Relaxed structures from a DFT study of Sb on Nb's site in LiNbO3 (R3c)

They can include metastable forms and reference structures, such as a clean host or a free molecule. Learned potentials proposed many of the starting structures, and made any amorphous part.

A periodic cell (Li16Nb15O48Sb), relaxed in r2SCAN:
80
Lattice="-5.1376 -8.8986 0 -10.2753 0 0 -5.1376 -2.9662 -9.2559" pbc="T T T"
Li -17.981 -7.423 -9.252
Li -12.85 -7.409 -9.25
Li -15.408 -11.86 -9.248
Nb -17.962 -10.382 -8.553
Nb -12.851 -10.361 -8.556
Nb -15.422 -5.949 -8.556
Nb -10.273 -5.931 -8.543
O -14.516 -10.565 -7.675
O -17.3 -8.842 -7.673
O -12.162 -8.841 -7.675
O -14.424 -7.292 -7.668
O -9.287 -7.298 -7.663
O -11.955 -6.113 -7.668
O -6.816 -6.113 -7.683
O -9.589 -4.392 -7.663
O -11.85 -2.842 -7.676
O -9.395 -10.578 -7.626
O -14.741 -4.366 -7.631
O -6.687 -2.844 -7.63
Li -15.414 -8.903 -6.924
Li -10.285 -8.904 -6.905
Li -12.832 -4.455 -6.908
Li -7.691 -4.466 -6.918
Sb -5.136 -2.965 -6.332
Nb -12.842 -7.409 -6.226
Nb -7.714 -7.417 -6.226
Nb -10.272 -2.97 -6.225
O -16.099 -10.322 -5.364
O -10.961 -10.324 -5.371
O -13.839 -8.781 -5.362
O -16.306 -7.592 -5.356
O -11.171 -7.595 -5.353
O -13.537 -5.88 -5.352
O -8.389 -5.871 -5.363
O -11.269 -4.331 -5.361
O -6.131 -4.333 -5.375
O -13.732 -3.139 -5.371
O -8.688 -8.781 -5.347
O -8.604 -3.129 -5.34
Li -12.826 -10.379 -4.641
Li -10.274 -5.932 -4.612
Li -5.154 -5.915 -4.637
Li -2.582 -1.5 -4.634
Nb -15.413 -8.897 -3.924
Nb -10.286 -8.946 -3.941
Nb -12.881 -4.413 -3.944
Nb -7.659 -4.431 -3.942
O -9.359 -4.638 -3.051
O -11.961 -9.078 -3.042
O -6.816 -9.085 -3.045
O -14.732 -7.359 -3.04
O -9.606 -7.377 -3.045
O -11.859 -5.785 -3.043
O -6.712 -5.817 -3.043
O -4.252 -4.629 -3.03
O -12.158 -2.904 -3.042
O -7.016 -2.907 -3.022
O -9.283 -1.361 -3.039
O -4.148 -1.37 -3.026
Li -12.845 -7.401 -2.316
Li -7.717 -7.423 -2.319
Li -10.265 -2.974 -2.321
Li -5.136 -2.969 -2.289
Nb -10.278 -5.934 -1.657
Nb -5.15 -5.934 -1.605
Nb -7.707 -1.473 -1.605
Nb -2.563 -1.486 -1.604
O -8.382 -8.85 -0.713
O -13.533 -8.833 -0.722
O -11.28 -7.282 -0.726
O -6.137 -7.305 -0.73
O -13.755 -6.119 -0.709
O -8.608 -6.13 -0.722
O -10.937 -4.388 -0.725
O -5.828 -4.392 -0.724
O -3.561 -2.85 -0.725
O -8.699 -2.828 -0.711
O -11.164 -1.662 -0.723
O -6.033 -1.657 -0.718
Li -15.411 -8.896 -0.027

A periodic cell (Li16Nb15O48Sb, charge +2), relaxed in r2SCAN:
80
Lattice="-5.1376 -8.8986 0 -10.2753 0 0 -5.1376 -2.9662 -9.2559" pbc="T T T"
Li -7.741 -7.413 -9.209
Li -12.824 -7.335 -9.222
Li -10.204 -3.057 -9.234
Nb -17.713 -10.353 -8.686
Nb -12.874 -10.306 -8.558
Nb -15.459 -5.948 -8.556
Nb -10.271 -5.953 -8.542
O -17.261 -8.841 -7.655
O -14.433 -7.27 -7.659
O -9.291 -7.317 -7.654
O -11.971 -6.114 -7.68
O -6.849 -6.117 -7.69
O -9.61 -4.408 -7.656
O -11.762 -2.864 -7.716
O -6.743 -2.888 -7.695
O -14.493 -10.547 -7.648
O -12.154 -8.838 -7.628
O -14.841 -4.348 -7.62
O -9.088 -10.672 -7.249
Li -7.822 -4.534 -6.951
Li -12.864 -4.398 -7.025
Li -15.391 -8.875 -6.865
Li -10.292 -8.826 -6.79
Sb -5.384 -3.013 -6.357
Nb -12.863 -7.356 -6.23
Nb -7.706 -7.418 -6.218
Nb -10.286 -2.972 -6.216
O -13.739 -2.585 -6.007
O -16.07 -10.311 -5.358
O -11.052 -10.345 -5.379
O -8.382 -5.863 -5.359
O -13.537 -5.741 -5.382
O -8.596 -3.167 -5.356
O -13.85 -8.714 -5.348
O -8.734 -8.732 -5.326
O -16.314 -7.585 -5.335
O -11.206 -7.582 -5.332
O -6.098 -4.403 -5.294
O -11.34 -4.296 -5.325
Li -10.214 -5.969 -4.697
Li -12.882 -10.358 -4.615
Li -7.677 -10.286 -4.622
Li -15.394 -5.942 -4.597
Nb -15.413 -8.889 -3.914
Nb -10.307 -8.935 -3.918
Nb -7.675 -4.449 -3.924
Nb -12.784 -4.59 -3.834
O -6.823 -9.102 -3.056
O -9.432 -4.642 -3.06
O -4.236 -4.626 -3.05
O -12.229 -2.921 -3.136
O -4.171 -1.397 -3.059
O -11.975 -9.092 -3.023
O -9.61 -7.383 -3.032
O -14.735 -7.336 -3.03
O -6.741 -5.816 -2.995
O -7.057 -2.93 -3.006
O -9.283 -1.342 -3.026
O -11.892 -5.919 -2.929
Li -7.695 -7.477 -2.355
Li -12.901 -7.509 -2.331
Li -5.152 -2.993 -2.288
Li -10.309 -2.907 -2.346
Nb -10.165 -5.879 -1.656
Nb -5.151 -5.945 -1.587
Nb -7.71 -1.483 -1.581
Nb -2.613 -1.499 -1.627
O -11.188 -1.739 -0.79
O -13.525 -8.833 -0.668
O -8.361 -8.844 -0.731
O -11.148 -7.336 -0.718
O -6.097 -7.314 -0.685
O -8.537 -6.08 -0.712
O -10.965 -4.45 -0.704
O -5.824 -4.402 -0.722
O -3.579 -2.864 -0.726
O -8.725 -2.825 -0.693
O -6.035 -1.681 -0.722
O -13.766 -6.17 -0.619
Li -10.318 -0.096 -0.193

A periodic cell (Li16Nb15O48Sb, charge +4), relaxed in r2SCAN:
80
Lattice="-5.1376 -8.8986 0 -10.2753 0 0 -5.1376 -2.9662 -9.2559" pbc="T T T"
Li -12.785 -7.449 -9.205
Li -10.131 -3.046 -9.245
Nb -17.635 -10.356 -8.793
Nb -15.352 -5.995 -8.669
Nb -10.299 -5.872 -8.599
Nb -12.848 -10.381 -8.544
O -14.487 -10.602 -7.657
O -17.332 -8.858 -7.68
O -12.244 -8.83 -7.677
O -9.199 -7.205 -7.715
O -14.644 -4.359 -7.738
O -9.615 -4.351 -7.701
O -14.455 -7.278 -7.631
O -11.899 -6.189 -7.629
O -6.761 -5.98 -7.634
O -11.893 -2.83 -7.638
O -6.527 -2.812 -7.587
Li -10.539 -8.336 -7.175
Li -7.8 -4.338 -6.992
Li -15.418 -8.959 -6.883
Li -12.759 -4.467 -6.943
O -9.48 -9.689 -6.434
Nb -7.597 -7.225 -6.412
Sb -5.126 -3.311 -6.303
Nb -12.914 -7.44 -6.191
Nb -10.308 -3.002 -6.218
O -10.582 -10.294 -5.625
O -8.689 -8.977 -5.455
O -11.17 -7.695 -5.364
O -16.353 -7.647 -5.363
O -11.28 -4.371 -5.351
O -13.727 -3.208 -5.412
O -8.587 -3.209 -5.381
O -16.081 -10.356 -5.335
O -13.866 -8.809 -5.327
O -8.422 -5.954 -5.302
O -13.566 -5.91 -5.317
O -6.136 -4.521 -5.3
Li -10.309 -5.973 -4.785
Li -12.812 -1.623 -4.627
Li -15.414 -6.028 -4.522
Li -7.967 -1.539 -4.538
Nb -15.491 -8.901 -3.919
Nb -12.868 -4.489 -3.912
Nb -7.669 -4.446 -3.926
Nb -10.306 -8.826 -3.822
O -6.884 -9.098 -3.065
O -12.2 -2.916 -3.086
O -7.028 -2.872 -3.102
O -11.988 -9.063 -3.043
O -14.801 -7.359 -3.046
O -9.53 -7.344 -3.036
O -11.844 -5.834 -2.992
O -6.762 -5.799 -2.966
O -4.238 -4.674 -2.996
O -9.397 -4.56 -3.01
O -4.209 -1.351 -3.04
O -9.291 -1.333 -3.007
Li -12.935 -7.388 -2.515
Li -10.34 -2.867 -2.449
Li -7.669 -7.449 -2.266
Li -5.143 -2.989 -2.33
Nb -10.168 -5.794 -1.714
Nb -5.17 -5.948 -1.578
Nb -7.735 -1.461 -1.608
Nb -2.595 -1.514 -1.634
O -11.096 -7.369 -0.751
O -3.595 -2.864 -0.77
O -11.167 -1.743 -0.786
O -8.322 -8.875 -0.681
O -6.127 -7.329 -0.692
O -8.602 -6.138 -0.702
O -5.825 -4.415 -0.694
O -8.673 -2.882 -0.711
O -6.05 -1.651 -0.742
O -13.534 -8.856 -0.643
O -13.776 -6.216 -0.638
O -10.999 -4.452 -0.648
Li -10.338 -0.087 -0.218
Li -2.692 -4.482 -0.1

A periodic cell (Li16Nb15O48Sb, charge -2), relaxed in r2SCAN:
80
Lattice="-5.1376 -8.8986 0 -10.2753 0 0 -5.1376 -2.9662 -9.2559" pbc="T T T"
Li -5.156 -2.96 -9.209
Nb -17.956 -10.357 -8.564
Nb -12.883 -10.35 -8.568
Nb -15.414 -5.961 -8.564
Nb -10.278 -5.922 -8.539
O -9.372 -10.452 -7.75
O -14.664 -4.438 -7.756
O -6.79 -2.866 -7.772
O -14.544 -10.535 -7.674
O -17.276 -8.822 -7.678
O -12.164 -8.811 -7.678
O -14.43 -7.315 -7.673
O -9.302 -7.3 -7.668
O -11.962 -6.084 -7.671
O -6.832 -6.117 -7.682
O -9.573 -4.388 -7.67
O -11.836 -2.845 -7.674
Li -15.418 -8.894 -6.923
Li -10.312 -8.91 -6.92
Li -7.678 -4.454 -6.93
Li -12.852 -4.415 -6.924
Sb -5.143 -2.96 -6.251
Nb -12.831 -7.396 -6.224
Nb -7.728 -7.399 -6.226
Nb -10.282 -2.98 -6.226
O -8.678 -8.793 -5.356
O -13.56 -5.874 -5.358
O -8.593 -3.109 -5.359
O -16.088 -10.319 -5.347
O -11.062 -10.112 -5.345
O -13.843 -8.762 -5.345
O -16.318 -7.597 -5.343
O -11.177 -7.499 -5.348
O -8.466 -5.913 -5.349
O -6.254 -4.515 -5.348
O -11.193 -4.365 -5.347
O -13.517 -3.147 -5.344
Li -17.963 -10.377 -4.619
Li -12.853 -10.347 -4.626
Li -10.274 -5.928 -4.563
Li -5.159 -5.941 -4.621
Nb -12.882 -4.378 -3.952
Nb -7.638 -4.437 -3.955
Nb -15.417 -8.889 -3.925
Nb -10.31 -8.949 -3.947
O -9.606 -7.342 -3.08
O -11.853 -5.798 -3.067
O -9.378 -4.627 -3.071
O -4.277 -4.6 -3.056
O -6.991 -2.883 -3.054
O -4.151 -1.392 -3.051
O -6.821 -9.074 -3.046
O -11.96 -9.039 -2.981
O -14.732 -7.347 -3.045
O -6.736 -5.82 -2.984
O -12.135 -2.908 -2.988
O -9.286 -1.357 -3.041
Li -12.825 -7.368 -2.305
Li -7.756 -7.401 -2.305
Li -10.254 -3.004 -2.309
Li -5.139 -2.959 -2.281
Nb -10.286 -5.927 -1.703
Nb -5.148 -5.927 -1.604
Nb -7.712 -1.468 -1.605
Nb -2.569 -1.476 -1.598
O -8.431 -8.831 -0.769
O -11.279 -7.279 -0.76
O -13.723 -6.08 -0.765
O -8.605 -6.128 -0.765
O -10.949 -4.376 -0.767
O -8.685 -2.866 -0.762
O -13.543 -8.845 -0.721
O -6.118 -7.293 -0.731
O -5.825 -4.38 -0.717
O -3.568 -2.844 -0.719
O -6.032 -1.657 -0.716
O -11.174 -1.638 -0.725
Li -10.295 -8.867 -0.002
Li -7.721 -4.466 -0.001
Li -12.819 -4.447 -0.004

A periodic cell (Li16Nb15O48Sb, charge -1, atomic moments summing to 0.9 μB), relaxed in r2SCAN:
80
Lattice="-5.1376 -8.8986 0 -10.2753 0 0 -5.1376 -2.9662 -9.2559" pbc="T T T"
Li -17.972 -7.425 -9.25
Li -15.411 -11.852 -9.248
Li -12.851 -7.417 -9.247
Nb -17.957 -10.375 -8.556
Nb -12.865 -10.352 -8.561
Nb -15.42 -5.965 -8.567
Nb -10.275 -5.93 -8.54
O -14.524 -10.561 -7.669
O -17.29 -8.84 -7.669
O -12.15 -8.826 -7.661
O -14.424 -7.301 -7.668
O -9.293 -7.302 -7.66
O -11.956 -6.102 -7.669
O -6.824 -6.118 -7.671
O -14.735 -4.385 -7.652
O -9.576 -4.398 -7.662
O -11.842 -2.854 -7.661
O -6.699 -2.85 -7.662
O -9.389 -10.56 -7.649
Li -15.411 -8.903 -6.918
Li -10.287 -8.906 -6.911
Li -7.69 -4.461 -6.921
Li -12.845 -4.441 -6.914
Sb -5.142 -2.968 -6.328
Nb -12.835 -7.415 -6.227
Nb -7.711 -7.406 -6.228
Nb -10.283 -2.973 -6.228
O -16.098 -10.322 -5.353
O -10.971 -10.29 -5.365
O -13.841 -8.783 -5.353
O -8.683 -8.785 -5.352
O -11.167 -7.571 -5.355
O -13.545 -5.885 -5.353
O -8.406 -5.88 -5.358
O -6.149 -4.358 -5.362
O -11.252 -4.345 -5.357
O -13.708 -3.15 -5.364
O -16.306 -7.595 -5.347
O -8.601 -3.128 -5.35
Li -12.825 -10.372 -4.642
Li -10.273 -5.935 -4.595
Li -5.155 -5.918 -4.635
Li -12.849 -1.505 -4.635
Nb -10.282 -8.952 -3.944
Nb -15.411 -8.896 -3.914
Nb -12.887 -4.416 -3.945
Nb -7.659 -4.424 -3.943
O -9.613 -7.366 -3.059
O -9.354 -4.631 -3.053
O -11.955 -9.071 -3.027
O -6.815 -9.081 -3.039
O -14.728 -7.358 -3.036
O -11.861 -5.787 -3.049
O -6.716 -5.817 -3.034
O -4.267 -4.622 -3.034
O -12.156 -2.904 -3.039
O -7.004 -2.896 -3.031
O -9.285 -1.365 -3.033
O -4.142 -1.385 -3.028
Li -12.836 -7.397 -2.314
Li -7.729 -7.418 -2.317
Li -10.269 -2.987 -2.319
Li -5.135 -2.968 -2.285
Nb -10.278 -5.94 -1.669
Nb -5.15 -5.929 -1.603
Nb -7.701 -1.469 -1.605
Nb -2.567 -1.493 -1.599
O -8.394 -8.856 -0.728
O -13.537 -8.838 -0.72
O -11.283 -7.287 -0.739
O -6.13 -7.304 -0.728
O -13.756 -6.106 -0.714
O -8.604 -6.134 -0.732
O -10.947 -4.38 -0.742
O -5.832 -4.389 -0.721
O -3.562 -2.858 -0.719
O -8.682 -2.834 -0.716
O -11.162 -1.656 -0.723
O -6.027 -1.655 -0.714
Li -5.144 -8.9 -0.017

A periodic cell (Li16Nb15O48Sb, charge +1, atomic moments summing to 0.8 μB), relaxed in r2SCAN:
80
Lattice="-5.1376 -8.8986 0 -10.2753 0 0 -5.1376 -2.9662 -9.2559" pbc="T T T"
Li -15.41 -11.86 -9.251
Li -7.716 -7.42 -9.255
Nb -17.969 -10.381 -8.557
Nb -12.853 -10.361 -8.561
Nb -15.423 -5.953 -8.56
Nb -10.271 -5.926 -8.546
O -14.511 -10.563 -7.668
O -12.157 -8.85 -7.667
O -17.307 -8.839 -7.67
O -14.425 -7.297 -7.663
O -9.28 -7.288 -7.66
O -11.952 -6.124 -7.664
O -6.807 -6.111 -7.674
O -9.594 -4.386 -7.661
O -11.85 -2.833 -7.674
O -9.403 -10.574 -7.617
O -14.719 -4.377 -7.638
O -6.689 -2.854 -7.629
Li -15.421 -8.906 -6.918
Li -10.268 -8.879 -6.932
Li -12.807 -4.456 -6.934
Li -7.715 -4.469 -6.92
Sb -5.13 -2.997 -6.374
Nb -12.86 -7.421 -6.244
Nb -7.708 -7.421 -6.229
Nb -10.271 -2.959 -6.227
O -16.099 -10.317 -5.361
O -13.84 -8.785 -5.357
O -16.308 -7.593 -5.351
O -11.17 -7.639 -5.364
O -8.383 -5.867 -5.366
O -11.286 -4.324 -5.366
O -6.121 -4.332 -5.372
O -13.738 -3.135 -5.374
O -10.961 -10.364 -5.349
O -8.699 -8.781 -5.344
O -13.523 -5.89 -5.339
O -8.607 -3.133 -5.339
Li -10.274 -5.927 -4.629
Li -5.147 -5.92 -4.636
Li -12.846 -1.489 -4.649
Li -7.704 -1.483 -4.632
Nb -15.414 -8.897 -3.92
Nb -10.273 -8.907 -3.913
Nb -12.869 -4.424 -3.93
Nb -7.665 -4.442 -3.94
O -11.956 -9.079 -3.045
O -6.82 -9.087 -3.04
O -14.732 -7.359 -3.036
O -9.596 -7.358 -3.038
O -11.856 -5.789 -3.039
O -6.712 -5.816 -3.039
O -9.365 -4.642 -3.049
O -4.255 -4.626 -3.038
O -12.164 -2.901 -3.043
O -7.021 -2.909 -3.023
O -9.286 -1.361 -3.032
O -4.161 -1.365 -3.023
Li -12.846 -7.405 -2.32
Li -7.705 -7.417 -2.321
Li -10.264 -2.97 -2.331
Li -5.141 -2.971 -2.281
Nb -10.278 -5.921 -1.63
Nb -5.148 -5.937 -1.606
Nb -7.708 -1.474 -1.604
Nb -2.568 -1.479 -1.603
O -13.527 -8.832 -0.718
O -8.387 -8.844 -0.713
O -11.276 -7.278 -0.724
O -6.138 -7.304 -0.727
O -13.753 -6.121 -0.71
O -8.607 -6.12 -0.711
O -10.95 -4.379 -0.724
O -5.82 -4.394 -0.72
O -8.706 -2.83 -0.712
O -3.563 -2.846 -0.726
O -11.171 -1.657 -0.71
O -6.035 -1.662 -0.717
Li -15.412 -8.894 -0.069
Li -7.702 -4.432 -0.002

A periodic cell (Li16Nb15O48Sb, charge +3, atomic moments summing to 0.9 μB), relaxed in r2SCAN:
80
Lattice="-5.1376 -8.8986 0 -10.2753 0 0 -5.1376 -2.9662 -9.2559" pbc="T T T"
Li -7.749 -7.416 -9.208
Li -12.815 -7.327 -9.223
Li -10.176 -3.088 -9.228
Nb -17.633 -10.337 -8.748
Nb -12.905 -10.29 -8.573
Nb -10.27 -5.965 -8.552
Nb -15.469 -5.945 -8.559
O -14.521 -10.544 -7.659
O -17.265 -8.843 -7.658
O -9.285 -7.313 -7.65
O -11.964 -6.15 -7.68
O -6.844 -6.113 -7.674
O -9.646 -4.41 -7.659
O -11.794 -2.863 -7.7
O -6.84 -2.931 -7.722
O -12.17 -8.849 -7.62
O -14.443 -7.246 -7.642
O -14.822 -4.312 -7.58
O -9.082 -10.675 -7.248
Li -12.808 -4.471 -7.087
Li -7.888 -4.564 -6.965
Li -15.395 -8.876 -6.857
Li -10.34 -8.767 -6.794
Sb -5.504 -3.067 -6.365
Nb -12.871 -7.362 -6.222
Nb -7.706 -7.423 -6.214
Nb -10.289 -2.967 -6.216
O -13.784 -2.436 -6.107
O -11.03 -10.364 -5.398
O -13.528 -5.752 -5.367
O -8.602 -3.18 -5.355
O -16.071 -10.31 -5.349
O -8.74 -8.754 -5.341
O -13.851 -8.723 -5.343
O -16.32 -7.597 -5.33
O -11.207 -7.602 -5.324
O -8.391 -5.879 -5.345
O -6.114 -4.462 -5.253
O -11.366 -4.283 -5.328
Li -10.235 -5.957 -4.739
Li -12.881 -10.363 -4.609
Li -15.375 -5.971 -4.574
Li -7.618 -10.243 -4.543
Nb -15.405 -8.888 -3.91
Nb -10.276 -8.905 -3.9
Nb -7.674 -4.463 -3.912
Nb -12.774 -4.603 -3.811
O -9.447 -4.617 -3.06
O -12.226 -2.922 -3.127
O -4.152 -1.4 -3.071
O -11.954 -9.106 -3.036
O -6.809 -9.104 -3.04
O -9.586 -7.375 -3.024
O -14.738 -7.338 -3.019
O -6.749 -5.818 -2.971
O -4.23 -4.636 -3.041
O -7.065 -2.936 -3.002
O -9.276 -1.329 -3.005
O -11.874 -5.929 -2.909
Li -12.9 -7.521 -2.382
Li -10.317 -2.874 -2.36
Li -7.678 -7.479 -2.345
Li -5.146 -2.998 -2.311
Nb -10.149 -5.83 -1.679
Nb -5.139 -5.949 -1.57
Nb -7.697 -1.481 -1.582
Nb -2.615 -1.5 -1.62
O -11.188 -1.737 -0.771
O -13.501 -8.819 -0.663
O -8.364 -8.84 -0.744
O -11.083 -7.353 -0.738
O -6.093 -7.307 -0.659
O -8.539 -6.06 -0.715
O -10.961 -4.445 -0.677
O -5.822 -4.402 -0.726
O -3.576 -2.866 -0.725
O -8.722 -2.803 -0.666
O -6.03 -1.683 -0.722
O -13.748 -6.17 -0.62
Li -15.436 -8.978 -0.272

A periodic cell (Li16Nb15O48Sb, charge +4), relaxed in r2SCAN:
80
Lattice="-5.1376 -8.8986 0 -10.2753 0 0 -5.1376 -2.9662 -9.2559" pbc="T T T"
Li -12.833 -7.426 -9.22
Li -7.731 -7.371 -9.173
Nb -17.65 -10.505 -8.768
O -9.677 -9.683 -8.849
Nb -15.429 -5.991 -8.552
Nb -10.317 -5.946 -8.552
Nb -12.873 -10.393 -8.483
O -17.43 -8.976 -7.69
O -12.167 -8.835 -7.689
O -9.294 -7.262 -7.66
O -6.81 -6.179 -7.68
O -11.977 -6.119 -7.668
O -9.608 -4.369 -7.715
O -14.774 -4.315 -7.65
O -14.508 -10.571 -7.638
O -14.435 -7.309 -7.649
O -11.879 -2.923 -7.613
O -6.623 -2.84 -7.586
Li -7.778 -4.584 -7.049
Li -12.911 -4.491 -6.954
Li -15.451 -8.903 -6.888
Li -10.366 -8.766 -6.869
Nb -7.757 -7.478 -6.236
Nb -12.863 -7.438 -6.241
Sb -5.23 -3.156 -6.189
Nb -10.306 -3.019 -6.249
O -16.081 -10.397 -5.356
O -10.932 -10.386 -5.429
O -13.855 -8.787 -5.353
O -8.741 -8.845 -5.384
O -16.334 -7.699 -5.409
O -11.193 -7.658 -5.367
O -13.749 -3.158 -5.413
O -8.575 -3.171 -5.374
O -13.526 -5.887 -5.338
O -8.422 -5.935 -5.35
O -6.155 -4.544 -5.293
O -11.236 -4.398 -5.309
Li -15.391 -6.113 -4.89
Li -12.833 -10.351 -4.679
Li -10.264 -6.069 -4.688
Li -12.873 -1.524 -4.696
Nb -10.29 -8.975 -3.953
Nb -12.767 -4.474 -3.984
Nb -7.773 -4.391 -4.038
Nb -15.427 -8.936 -3.931
O -11.978 -9.172 -3.094
O -6.818 -9.107 -3.066
O -9.679 -7.376 -3.07
O -14.792 -7.333 -3.071
O -12.164 -2.925 -3.073
O -6.88 -5.913 -2.99
O -9.425 -4.632 -3.046
O -4.275 -4.57 -3.036
O -7.031 -2.992 -3.035
O -9.286 -1.378 -3.032
O -4.139 -1.347 -2.994
O -11.944 -5.805 -2.93
Li -12.883 -7.499 -2.657
Li -7.865 -7.574 -2.462
Li -10.284 -2.928 -2.311
Li -5.134 -2.855 -2.256
Nb -5.306 -5.733 -1.973
Nb -10.148 -5.865 -1.689
Nb -7.72 -1.526 -1.621
Nb -2.53 -1.546 -1.641
O -11.134 -1.777 -0.761
O -6.035 -1.679 -0.758
O -13.524 -8.858 -0.687
O -8.137 -8.788 -0.726
O -11.111 -7.4 -0.726
O -8.531 -6.172 -0.735
O -10.949 -4.49 -0.661
O -5.839 -4.404 -0.749
O -8.699 -2.866 -0.708
O -3.573 -2.821 -0.725
O -13.883 -6.121 -0.594
O -5.615 -7.273 -0.426
Li -10.243 -0.238 -0.092
Li -4.913 -0.169 -0.138

A periodic cell (Li16Nb15O48Sb, charge +3, atomic moments summing to 0.9 μB), relaxed in r2SCAN:
80
Lattice="-5.1376 -8.8986 0 -10.2753 0 0 -5.1376 -2.9662 -9.2559" pbc="T T T"
Li -7.762 -7.45 -9.226
Li -12.782 -7.339 -9.246
Li -10.27 -2.996 -9.241
Nb -17.988 -10.399 -8.576
Nb -12.912 -10.309 -8.572
Nb -15.426 -6.068 -8.628
Nb -10.245 -5.934 -8.572
O -14.564 -10.551 -7.667
O -17.354 -8.875 -7.653
O -14.393 -7.339 -7.676
O -9.24 -7.279 -7.671
O -11.918 -6.24 -7.677
O -6.765 -6.117 -7.665
O -14.535 -4.524 -7.692
O -6.889 -2.977 -7.732
O -9.488 -10.663 -7.643
O -9.688 -4.388 -7.638
O -11.925 -2.845 -7.643
O -12.106 -8.96 -7.544
Li -12.67 -4.587 -7.059
Li -10.211 -8.833 -7.03
Li -15.438 -8.893 -6.901
Li -7.867 -4.542 -6.925
Sb -5.294 -3.245 -6.746
Nb -12.843 -7.417 -6.215
Nb -7.699 -7.413 -6.228
Nb -10.314 -2.904 -6.233
O -6.146 -4.373 -5.462
O -13.84 -8.783 -5.353
O -16.304 -7.583 -5.351
O -8.402 -5.863 -5.382
O -13.492 -5.829 -5.357
O -11.429 -4.243 -5.362
O -16.131 -10.289 -5.346
O -8.718 -8.753 -5.312
O -11.165 -7.673 -5.312
O -8.662 -3.137 -5.344
O -4.112 -2.549 -5.139
O -5.278 -1.833 -5.103
Li -10.251 -5.874 -4.729
Li -5.131 -5.882 -4.657
Li -7.633 -10.243 -4.459
Li -7.89 -1.488 -4.495
Nb -7.703 -4.444 -3.957
Nb -15.401 -8.851 -3.922
Nb -10.185 -8.77 -3.818
Nb -12.763 -4.566 -3.826
O -11.904 -9.116 -3.104
O -6.701 -5.785 -3.076
O -4.238 -4.607 -3.093
O -12.212 -2.916 -3.072
O -7.009 -2.88 -3.108
O -6.772 -9.083 -2.995
O -14.715 -7.339 -3.022
O -11.828 -5.908 -2.975
O -9.376 -4.638 -3.044
O -9.272 -1.33 -3.042
O -9.483 -7.294 -2.942
O -4.118 -1.266 -2.929
Li -10.271 -2.924 -2.402
Li -12.865 -7.498 -2.291
Li -7.595 -7.415 -2.307
Li -5.112 -2.944 -2.343
Nb -10.231 -5.936 -1.573
Nb -5.152 -5.894 -1.629
Nb -7.676 -1.518 -1.625
Nb -2.559 -1.476 -1.555
O -13.475 -8.828 -0.785
O -5.819 -4.362 -0.756
O -8.678 -2.867 -0.752
O -8.382 -8.83 -0.701
O -11.241 -7.269 -0.668
O -6.17 -7.246 -0.746
O -13.78 -6.129 -0.689
O -11.003 -4.399 -0.743
O -3.538 -2.861 -0.702
O -11.13 -1.676 -0.718
O -6.024 -1.666 -0.719
O -8.58 -6.035 -0.642
Li -15.393 -8.859 -0.537

A periodic cell (Li16Nb15O48Sb, charge +2), relaxed in r2SCAN:
80
Lattice="-5.1376 -8.8986 0 -10.2753 0 0 -5.1376 -2.9662 -9.2559" pbc="T T T"
Li -7.714 -7.391 -9.247
Nb -17.811 -10.388 -8.761
Nb -15.451 -6 -8.578
Nb -10.323 -5.935 -8.555
Nb -12.883 -10.41 -8.495
O -9.721 -10.366 -8.154
O -14.546 -10.564 -7.663
O -17.369 -8.884 -7.699
O -12.224 -8.841 -7.675
O -14.455 -7.306 -7.66
O -9.3 -7.271 -7.675
O -11.99 -6.109 -7.673
O -6.829 -6.14 -7.691
O -9.637 -4.365 -7.712
O -14.803 -4.316 -7.723
O -11.935 -2.821 -7.669
O -6.841 -2.922 -7.511
Li -10.348 -8.83 -6.973
Li -12.897 -4.417 -7.023
Li -15.461 -8.906 -6.903
Li -7.809 -4.553 -6.926
Nb -7.74 -7.464 -6.251
Sb -5.246 -3.058 -6.347
Nb -12.876 -7.428 -6.239
Nb -10.28 -2.988 -6.24
O -13.788 -3.131 -5.494
O -16.112 -10.355 -5.374
O -10.968 -10.361 -5.444
O -13.86 -8.791 -5.353
O -8.727 -8.837 -5.411
O -16.329 -7.643 -5.381
O -11.194 -7.615 -5.387
O -11.298 -4.378 -5.39
O -13.59 -5.901 -5.338
O -8.393 -5.92 -5.343
O -6.135 -4.433 -5.332
O -8.651 -3.202 -5.328
Li -15.436 -6.014 -4.755
Li -10.27 -5.986 -4.681
Li -12.886 -1.526 -4.712
Li -7.713 -1.524 -4.689
Nb -10.311 -8.973 -3.995
Nb -12.814 -4.449 -4.041
Nb -15.431 -8.941 -3.939
Nb -7.622 -4.52 -3.941
O -11.979 -9.137 -3.118
O -6.836 -9.099 -3.084
O -9.652 -7.391 -3.088
O -11.877 -5.769 -3.054
O -7.016 -2.959 -3.059
O -12.197 -2.907 -3.114
O -14.802 -7.397 -2.975
O -9.369 -4.659 -3.044
O -4.259 -4.595 -3.031
O -9.304 -1.398 -3.049
O -4.161 -1.356 -3.034
O -6.745 -5.883 -2.928
Li -12.838 -7.46 -2.457
Li -7.812 -7.507 -2.467
Li -10.287 -2.974 -2.363
Li -5.14 -2.907 -2.322
Nb -10.175 -5.906 -1.71
Nb -4.977 -5.804 -1.713
Nb -7.701 -1.541 -1.659
Nb -2.559 -1.531 -1.66
O -13.473 -8.85 -0.805
O -8.194 -8.789 -0.752
O -11.2 -7.343 -0.753
O -8.532 -6.19 -0.759
O -13.614 -6.048 -0.845
O -11.152 -1.764 -0.805
O -6.019 -1.698 -0.773
O -10.928 -4.455 -0.712
O -5.829 -4.453 -0.698
O -8.689 -2.849 -0.708
O -3.576 -2.828 -0.739
Li -10.121 -0.272 -0.207
O -5.522 -7.361 -0.059
Li -5.042 -0.084 -0.101
Li -7.693 -4.476 0
